Relaxed structures: BaY2S3

In BaY2S3, one Y atom in 8 was replaced by Sc or Ta. All runs used one cell of 24 atoms, in which the atoms and the lattice relaxed.

BaY2S3 (P-3m1), relaxed in PBEsol:
{"group": "P-3m1", "cell": {"a": 3.979, "c": 10.169}, "sites": [["Ba", "1a", 0, 0, 0], ["S", "1b", 0, 0, 0.5], ["S", "2d", "1/3", "2/3", 0.7988], ["Y", "2d", "1/3", "2/3", 0.3494]]}

BaY2S3 (P-3m1), relaxed in HSE06:
{"group": "P-3m1", "cell": {"a": 4.02, "c": 10.256}, "sites": [["Ba", "1a", 0, 0, 0], ["S", "1b", 0, 0, 0.5], ["S", "2d", "1/3", "2/3", 0.7983], ["Y", "2d", "1/3", "2/3", 0.3504]]}

BaY2S3 (P-3m1), relaxed in HISS:
{"group": "P-3m1", "cell": {"a": 4.015, "c": 10.262}, "sites": [["Ba", "1a", 0, 0, 0], ["S", "1b", 0, 0, 0.5], ["S", "2d", "1/3", "2/3", 0.7979], ["Y", "2d", "1/3", "2/3", 0.3498]]}

Sc substituting for Y in BaY2S3 (P-3m1), 1 in 8, relaxed in r2SCAN:
{"group": "P3m1", "cell": {"a": 8.026, "c": 10.277}, "sites": [["Ba", "1b", "1/3", "2/3", 0.0041], ["Ba", "3d", 0.3323, 0.1662, 0.0008], ["S", "1a", 0, 0, 0.7977], ["S", "1b", "1/3", "2/3", 0.4992], ["S", "1c", "2/3", "1/3", 0.2012], ["S", "3d", 0.1624, 0.3247, 0.2064], ["S", "3d", 0.3262, 0.1631, 0.4965], ["S", "3d", 0.5001, 0.0002, 0.7976], ["Sc", "1a", 0, 0, 0.35], ["Y", "1c", "2/3", "1/3", 0.6478], ["Y", "3d", 0.1663, 0.3327, 0.6497], ["Y", "3d", 0.5004, 0.0008, 0.349]]}

Sc substituting for Y in BaY2S3 (P-3m1), 1 in 8, relaxed in PBEsol:
{"group": "P3m1", "cell": {"a": 7.918, "c": 10.139}, "sites": [["Ba", "1b", "1/3", "2/3", 0.0045], ["Ba", "3d", 0.3324, 0.1662, 0.0006], ["S", "1a", 0, 0, 0.7987], ["S", "1b", "1/3", "2/3", 0.4992], ["S", "1c", "2/3", "1/3", 0.2003], ["S", "3d", 0.1619, 0.3239, 0.2056], ["S", "3d", 0.3258, 0.1629, 0.4962], ["S", "3d", 0.5001, 0.0003, 0.7987], ["Sc", "1a", 0, 0, 0.3498], ["Y", "1c", "2/3", "1/3", 0.6477], ["Y", "3d", 0.1664, 0.3329, 0.65], ["Y", "3d", 0.5003, 0.0006, 0.3489]]}

Sc substituting for Y in BaY2S3 (P-3m1), 1 in 8, relaxed in HSE06:
{"group": "P3m1", "cell": {"a": 7.999, "c": 10.224}, "sites": [["Ba", "1b", "1/3", "2/3", 0.0043], ["Ba", "3d", 0.3325, 0.1663, 0.0006], ["S", "1a", 0, 0, 0.7983], ["S", "1b", "1/3", "2/3", 0.499], ["S", "1c", "2/3", "1/3", 0.2005], ["S", "3d", 0.162, 0.324, 0.2062], ["S", "3d", 0.3255, 0.1627, 0.4962], ["S", "3d", 0.5001, 0.0002, 0.7981], ["Sc", "1a", 0, 0, 0.351], ["Y", "1c", "2/3", "1/3", 0.6468], ["Y", "3d", 0.1663, 0.3327, 0.6492], ["Y", "3d", 0.5006, 0.0012, 0.3498]]}

Sc substituting for Y in BaY2S3 (P-3m1), 1 in 8, relaxed in HISS:
{"group": "P3m1", "cell": {"a": 7.989, "c": 10.229}, "sites": [["Ba", "1b", "1/3", "2/3", 0.0042], ["Ba", "3d", 0.3325, 0.1663, 0.0005], ["S", "1a", 0, 0, 0.7979], ["S", "1b", "1/3", "2/3", 0.4991], ["S", "1c", "2/3", "1/3", 0.201], ["S", "3d", 0.1619, 0.3238, 0.2067], ["S", "3d", 0.3253, 0.1626, 0.4962], ["S", "3d", 0.5001, 0.0003, 0.7977], ["Sc", "1a", 0, 0, 0.35], ["Y", "1c", "2/3", "1/3", 0.6475], ["Y", "3d", 0.1664, 0.3327, 0.6498], ["Y", "3d", 0.5006, 0.0012, 0.3493]]}

Ta substituting for Y in BaY2S3 (P-3m1), 1 in 8, relaxed in r2SCAN:
{"group": "P3m1", "cell": {"a": 8.013, "c": 10.195}, "sites": [["Ba", "1b", "1/3", "2/3", 0.0048], ["Ba", "3d", 0.3326, 0.1663, 0.0013], ["S", "1a", 0, 0, 0.8002], ["S", "1b", "1/3", "2/3", 0.4977], ["S", "1c", "2/3", "1/3", 0.1985], ["S", "3d", 0.0016, 0.5008, 0.7947], ["S", "3d", 0.1571, 0.3143, 0.2125], ["S", "3d", 0.3323, 0.1662, 0.4939], ["Ta", "1a", 0, 0, 0.3823], ["Y", "1c", "2/3", "1/3", 0.6472], ["Y", "3d", 0.1601, 0.3202, 0.6414], ["Y", "3d", 0.5006, 0.0012, 0.346]]}

Ta substituting for Y in BaY2S3 (P-3m1), 1 in 8, relaxed in PBEsol:
{"group": "P3m1", "cell": {"a": 7.895, "c": 10.063}, "sites": [["Ba", "1b", "1/3", "2/3", 0.0073], ["Ba", "3d", 0.3323, 0.1662, 0.0006], ["S", "1a", 0, 0, 0.7995], ["S", "1b", "1/3", "2/3", 0.4978], ["S", "1c", "2/3", "1/3", 0.1982], ["S", "3d", 0.0019, 0.501, 0.7966], ["S", "3d", 0.1559, 0.3119, 0.2116], ["S", "3d", 0.3286, 0.1643, 0.4937], ["Ta", "1a", 0, 0, 0.3722], ["Y", "1c", "2/3", "1/3", 0.6459], ["Y", "3d", 0.1621, 0.3242, 0.6437], ["Y", "3d", 0.5006, 0.0012, 0.3469]]}

Ta substituting for Y in BaY2S3 (P-3m1), 1 in 8, relaxed in HSE06:
{"group": "P3m1", "cell": {"a": 7.988, "c": 10.145}, "sites": [["Ba", "1b", "1/3", "2/3", 0.0046], ["Ba", "3d", 0.3328, 0.1664, 0.0015], ["S", "1a", 0, 0, 0.8012], ["S", "1b", "1/3", "2/3", 0.4977], ["S", "1c", "2/3", "1/3", 0.1979], ["S", "3d", 0.0017, 0.5008, 0.795], ["S", "3d", 0.157, 0.3141, 0.2123], ["S", "3d", 0.3332, 0.1666, 0.494], ["Ta", "1a", 0, 0, 0.384], ["Y", "1c", "2/3", "1/3", 0.6472], ["Y", "3d", 0.1595, 0.319, 0.6405], ["Y", "3d", 0.5006, 0.0012, 0.3459]]}

Ta substituting for Y in BaY2S3 (P-3m1), 1 in 8, relaxed in HISS:
{"group": "P3m1", "cell": {"a": 7.982, "c": 10.155}, "sites": [["Ba", "1b", "1/3", "2/3", 0.0041], ["Ba", "3d", 0.3327, 0.1664, 0.0016], ["S", "1a", 0, 0, 0.8015], ["S", "1b", "1/3", "2/3", 0.4975], ["S", "1c", "2/3", "1/3", 0.198], ["S", "3d", 0.0018, 0.5009, 0.7942], ["S", "3d", 0.1574, 0.3148, 0.2126], ["S", "3d", 0.3354, 0.1677, 0.4942], ["Ta", "1a", 0, 0, 0.3872], ["Y", "1c", "2/3", "1/3", 0.6482], ["Y", "3d", 0.1587, 0.3175, 0.6402], ["Y", "3d", 0.5005, 0.0011, 0.345]]}
